Relaxed structures: InSnSb

In InSnSb, every Sn atom was replaced by Zn, Ge or Pb. Each began in the structure of InSnSb, and the atoms and the lattice relaxed within its symmetry.

InGeSb (Cm), relaxed in PBEsol:
{"group": "Cm", "cell": {"a": 6.388, "b": 5.653, "c": 8.222, "beta": 103.61}, "sites": [["Ge", "2a", 0.3263, 0, 0.3245], ["Ge", "2a", 0.4358, 0, 0.9377], ["In", "2a", 0.0127, 0, 0.9906], ["In", "2a", 0.0965, 0, 0.5862], ["Sb", "2a", 0.1392, 0.5, 0.6769], ["Sb", "2a", 0.2389, 0.5, 0.2574]]}

InGeSb (Cm), held on the lattice of InSnSb, relaxed in PBEsol:
{"group": "Cm", "cell": {"a": 6.613, "b": 5.9, "c": 8.541, "beta": 103.69}, "sites": [["Ge", "2a", 0.3337, 0, 0.3256], ["Ge", "2a", 0.4444, 0, 0.9423], ["In", "2a", 0.0135, 0, 0.9845], ["In", "2a", 0.0951, 0, 0.5871], ["Sb", "2a", 0.1284, 0.5, 0.6768], ["Sb", "2a", 0.2343, 0.5, 0.2569]]}
